Relaxed structures: GaScN2

In GaScN2, every Sc atom was replaced by Y or In. Each began in the structure of GaScN2, and the atoms and the lattice relaxed within its symmetry.

GaInN2 (P4/mmm), held on the lattice of GaScN2, relaxed in PBE (Quantum ESPRESSO):
{"group": "P4/mmm", "cell": {"a": 3.115, "c": 4.443}, "sites": [["Ga", "1c", 0.5, 0.5, 0], ["In", "1b", 0, 0, 0.5], ["N", "1a", 0, 0, 0], ["N", "1d", 0.5, 0.5, 0.5]]}
